Relaxed structures: HfTi7Si8

One point defect at a time was put into HfTi7Si8: Si vacancy (site 3 of 8); Si vacancy (site 8 of 8); Ti vacancy (site 6 of 7). The perfect cell has 32 atoms. Its lattice was held, and the atoms relaxed.

HfTi7Si8 (Pm), relaxed in r2SCAN:
{"group": "Pm", "cell": {"a": 5.027, "b": 3.646, "c": 13.123, "beta": 90.25}, "sites": [["Hf", "1b", 0.8702, 0.5, 0.4117], ["Si", "1a", 0.6371, 0, 0.5291], ["Si", "1a", 0.6457, 0, 0.0201], ["Si", "1a", 0.8555, 0, 0.7738], ["Si", "1a", 0.8564, 0, 0.2645], ["Si", "1b", 0.1419, 0.5, 0.7296], ["Si", "1b", 0.1509, 0.5, 0.2244], ["Si", "1b", 0.356, 0.5, 0.4818], ["Si", "1b", 0.3572, 0.5, 0.9764], ["Ti", "1a", 0.1249, 0, 0.5909], ["Ti", "1a", 0.1305, 0, 0.085], ["Ti", "1a", 0.3717, 0, 0.8378], ["Ti", "1a", 0.3739, 0, 0.3377], ["Ti", "1b", 0.625, 0.5, 0.666], ["Ti", "1b", 0.6306, 0.5, 0.1586], ["Ti", "1b", 0.8724, 0.5, 0.9123]]}

HfTi7Si8 (Pm), relaxed in PBE:
{"group": "Pm", "cell": {"a": 5.047, "b": 3.662, "c": 13.183, "beta": 90.25}, "sites": [["Hf", "1a", 0.8699, 0, 0.4116], ["Si", "1a", 0.1429, 0, 0.7295], ["Si", "1a", 0.1522, 0, 0.2244], ["Si", "1a", 0.3553, 0, 0.4818], ["Si", "1a", 0.3559, 0, 0.9763], ["Si", "1b", 0.6383, 0.5, 0.5295], ["Si", "1b", 0.6468, 0.5, 0.0202], ["Si", "1b", 0.8544, 0.5, 0.774], ["Si", "1b", 0.8551, 0.5, 0.2644], ["Ti", "1a", 0.6251, 0, 0.666], ["Ti", "1a", 0.6308, 0, 0.1583], ["Ti", "1a", 0.872, 0, 0.9122], ["Ti", "1b", 0.1252, 0.5, 0.591], ["Ti", "1b", 0.1307, 0.5, 0.0851], ["Ti", "1b", 0.3713, 0.5, 0.8379], ["Ti", "1b", 0.3738, 0.5, 0.3378]]}

A neutral Si vacancy (site 3 of 8) in HfTi7Si8 (Pm), 32-atom cell, relaxed in r2SCAN:
31
Lattice="-5.0269 -3.6463 0.0108 5.0269 -3.6463 -0.0108 -0.0282 -3.6463 13.1231" pbc="T T T"
Si -1.768 -5.469 0.273
Si -1.768 -1.824 0.273
Ti 0.67 -5.483 1.127
Ti 0.67 -1.81 1.127
Ti -1.854 -3.646 2.101
Ti 3.177 -3.646 2.083
Si 0.748 -3.646 2.929
Si 0.786 -7.293 3.008
Si -0.708 -5.484 3.486
Si -0.708 -1.809 3.486
Ti -3.141 -5.537 4.408
Ti 1.886 -5.401 4.397
Hf -0.687 -3.646 5.392
Hf -0.615 -7.293 5.477
Si 1.784 -3.646 6.321
Si 3.053 -5.553 6.887
Si -1.974 -5.386 6.897
Ti -4.458 -5.502 7.765
Ti 0.569 -5.437 7.755
Ti -1.884 -7.293 8.691
Ti 3.138 -7.293 8.769
Si 0.715 -7.293 9.511
Si 0.701 -3.646 9.569
Si -0.742 -9.106 10.151
Si -0.742 -5.479 10.151
Ti -3.181 -5.457 11.012
Ti 1.846 -5.482 11.001
Ti -0.648 -7.293 11.977
Ti 4.372 -7.293 11.97
Si -3.241 -7.293 12.825
Si 1.78 -7.293 12.828

A neutral Si vacancy (site 3 of 8) in HfTi7Si8 (Pm), 32-atom cell, relaxed in PBE:
31
Lattice="-5.0469 -3.6618 0.0108 5.0469 -3.6618 -0.0108 -0.0282 -3.6618 13.1831" pbc="T T T"
Si -1.77 -5.492 0.275
Si -1.77 -1.832 0.275
Ti 0.673 -5.507 1.133
Ti 0.673 -1.817 1.133
Ti -1.857 -3.662 2.108
Ti 3.191 -3.662 2.089
Si 0.76 -3.662 2.943
Si 0.798 -7.324 3.019
Si -0.716 -5.51 3.504
Si -0.716 -1.814 3.504
Ti -3.154 -5.556 4.434
Ti 1.893 -5.429 4.424
Hf -0.69 -3.662 5.416
Hf -0.606 -7.324 5.51
Si 1.789 -3.662 6.35
Si 3.069 -5.581 6.921
Si -1.978 -5.404 6.932
Ti -4.475 -5.52 7.799
Ti 0.572 -5.466 7.788
Ti -1.892 -7.324 8.731
Ti 3.149 -7.324 8.808
Si 0.72 -7.324 9.555
Si 0.708 -3.662 9.607
Si -0.751 -9.145 10.197
Si -0.751 -5.502 10.197
Ti -3.196 -5.481 11.062
Ti 1.851 -5.504 11.051
Ti -0.655 -7.324 12.03
Ti 4.386 -7.324 12.021
Si -3.262 -7.324 12.881
Si 1.779 -7.324 12.884

A neutral Si vacancy (site 8 of 8) in HfTi7Si8 (Pm), 32-atom cell, relaxed in r2SCAN:
31
Lattice="-5.0269 -3.6463 0.0108 5.0269 -3.6463 -0.0108 -0.0282 -3.6463 13.1231" pbc="T T T"
Si -1.792 -5.469 0.263
Si -1.792 -1.823 0.259
Ti 0.64 -5.469 1.116
Ti 0.639 -1.823 1.109
Ti -1.874 -3.646 2.082
Ti 3.153 -3.647 2.071
Si 0.729 -7.304 2.955
Si 0.729 -3.635 2.955
Si -0.742 -5.469 3.517
Si -0.769 -1.823 3.51
Ti 1.848 -5.469 4.375
Ti -3.188 -5.469 4.492
Hf -0.638 -7.319 5.441
Hf -0.638 -3.62 5.441
Si 1.875 -7.181 6.36
Si 1.875 -3.758 6.36
Si -1.875 -5.469 6.897
Ti -4.364 -5.469 7.745
Ti 0.56 -5.469 7.772
Ti -1.889 -7.26 8.724
Ti 3.138 -7.325 8.713
Si 0.702 -7.294 9.563
Si 0.702 -3.645 9.563
Si -0.759 -9.116 10.09
Si -0.749 -5.469 10.159
Ti -3.184 -5.469 10.996
Ti 1.849 -5.469 10.973
Ti 4.351 -7.284 11.949
Ti -0.675 -7.302 11.959
Si -3.268 -7.293 12.817
Si 1.759 -7.293 12.806

A neutral Si vacancy (site 8 of 8) in HfTi7Si8 (Pm), 32-atom cell, relaxed in PBE:
31
Lattice="-5.0469 -3.6618 0.0108 5.0469 -3.6618 -0.0108 -0.0282 -3.6618 13.1831" pbc="T T T"
Si -1.792 -5.493 0.265
Si -1.792 -1.831 0.261
Ti 0.645 -5.493 1.124
Ti 0.645 -1.831 1.115
Ti -1.879 -3.663 2.089
Ti 3.168 -3.661 2.078
Si 0.74 -7.335 2.969
Si 0.74 -3.65 2.969
Si -0.75 -5.493 3.537
Si -0.776 -1.831 3.522
Ti 1.856 -5.493 4.399
Ti -3.201 -5.493 4.516
Hf -0.641 -7.355 5.468
Hf -0.641 -3.63 5.468
Si 1.881 -7.202 6.391
Si 1.881 -3.783 6.391
Si -1.881 -5.493 6.933
Ti -4.39 -5.493 7.774
Ti 0.561 -5.493 7.808
Ti 3.152 -7.347 8.749
Ti -1.895 -7.3 8.76
Si 0.71 -7.326 9.602
Si 0.71 -3.659 9.602
Si -0.766 -9.154 10.141
Si -0.761 -5.493 10.203
Ti -3.198 -5.493 11.046
Ti 1.853 -5.493 11.023
Ti -0.679 -7.332 12.012
Ti 4.368 -7.315 12.002
Si -3.287 -7.323 12.874
Si 1.76 -7.324 12.863

A neutral Ti vacancy (site 6 of 7) in HfTi7Si8 (Pm), 32-atom cell, relaxed in r2SCAN:
31
Lattice="-5.0269 -3.6463 0.0108 5.0269 -3.6463 -0.0108 -0.0282 -3.6463 13.1231" pbc="T T T"
Si -1.723 -5.518 0.179
Si -1.723 -1.775 0.179
Ti 0.687 -5.45 1.145
Ti 0.687 -1.843 1.145
Ti -1.874 -3.646 2.069
Ti 3.131 -3.646 2.082
Si 0.729 -7.293 2.938
Si 0.734 -3.646 2.964
Si -0.742 -5.466 3.468
Si -0.742 -1.827 3.468
Ti -3.165 -5.467 4.434
Ti 1.862 -5.472 4.423
Hf -0.672 -7.293 5.396
Hf -0.671 -3.646 5.415
Si 1.767 -7.293 6.317
Si 1.773 -3.646 6.318
Si -1.848 -5.471 6.948
Si 3.179 -5.468 6.937
Ti 0.605 -5.468 7.743
Ti -4.422 -5.471 7.754
Ti -1.888 -7.293 8.73
Ti 3.089 -7.293 8.725
Si 0.648 -7.293 9.576
Si 0.707 -3.646 9.598
Si -0.735 -9.167 10.238
Si -0.735 -5.418 10.238
Ti -3.182 -5.468 10.997
Ti 1.845 -5.47 10.986
Ti -0.66 -7.293 11.974
Si -3.245 -7.293 12.841
Si 1.772 -7.293 12.783

A neutral Ti vacancy (site 6 of 7) in HfTi7Si8 (Pm), 32-atom cell, relaxed in PBE:
31
Lattice="-5.0469 -3.6618 0.0108 5.0469 -3.6618 -0.0108 -0.0282 -3.6618 13.1831" pbc="T T T"
Si -1.724 -5.545 0.172
Si -1.724 -1.779 0.172
Ti 0.69 -5.473 1.15
Ti 0.69 -1.851 1.15
Ti -1.878 -3.662 2.067
Ti 3.147 -3.662 2.085
Si 0.742 -7.324 2.95
Si 0.746 -3.662 2.975
Si -0.752 -5.489 3.481
Si -0.752 -1.835 3.481
Ti 1.869 -5.496 4.445
Ti -3.178 -5.49 4.456
Hf -0.674 -7.324 5.419
Hf -0.675 -3.662 5.438
Si 1.773 -7.324 6.348
Si 1.778 -3.662 6.347
Si -1.847 -5.495 6.988
Si 3.2 -5.491 6.977
Ti -4.438 -5.494 7.792
Ti 0.609 -5.491 7.781
Ti -1.895 -7.324 8.777
Ti 3.102 -7.324 8.769
Si 0.65 -7.324 9.619
Si 0.714 -3.662 9.64
Si -0.743 -9.213 10.298
Si -0.743 -5.435 10.298
Ti -3.198 -5.492 11.045
Ti 1.849 -5.494 11.035
Ti -0.666 -7.324 12.027
Si 1.772 -7.324 12.838
Si -3.273 -7.324 12.892
